Relaxed structures: Mg3Cd3Sb4

In Mg3Cd3Sb4 at 6 GPa, every Mg atom was replaced by Ca, Zn or Hg. Each began in the structure of Mg3Cd3Sb4, and the atoms and the lattice relaxed at 6 GPa within its symmetry.

Mg3Cd3Sb4 (P-42m), at 6 GPa, relaxed in PBEsol (VASP):
{"group": "P-42m", "cell": {"a": 6.48, "c": 6.262}, "sites": [["Cd", "1c", 0, 0, 0.5], ["Cd", "2f", 0, 0.5, 0.5], ["Mg", "1d", 0.5, 0.5, 0], ["Mg", "2e", 0, 0.5, 0], ["Sb", "4n", 0.2479, 0.2479, 0.7598]]}

Ca3Cd3Sb4 (P-42m), at 6 GPa, relaxed in PBEsol (VASP):
{"group": "P-42m", "cell": {"a": 6.709, "c": 6.533}, "sites": [["Ca", "1d", 0.5, 0.5, 0], ["Ca", "2e", 0, 0.5, 0], ["Cd", "1c", 0, 0, 0.5], ["Cd", "2f", 0, 0.5, 0.5], ["Sb", "4n", 0.2467, 0.2467, 0.7329]]}

Zn3Cd3Sb4 (P-42m), at 6 GPa, relaxed in PBEsol (VASP):
{"group": "P-42m", "cell": {"a": 6.416, "c": 5.966}, "sites": [["Cd", "1c", 0, 0, 0.5], ["Cd", "2f", 0, 0.5, 0.5], ["Sb", "4n", 0.2507, 0.2507, 0.7782], ["Zn", "1d", 0.5, 0.5, 0], ["Zn", "2e", 0, 0.5, 0]]}

Hg3Cd3Sb4 (P-42m), at 6 GPa, relaxed in PBEsol (VASP) (doubtful):
{"group": "P-42m", "cell": {"a": 6.573, "c": 6.37}, "sites": [["Cd", "1c", 0, 0, 0.5], ["Cd", "2f", 0, 0.5, 0.5], ["Hg", "1d", 0.5, 0.5, 0], ["Hg", "2e", 0, 0.5, 0], ["Sb", "4n", 0.2517, 0.2517, 0.7456]]}
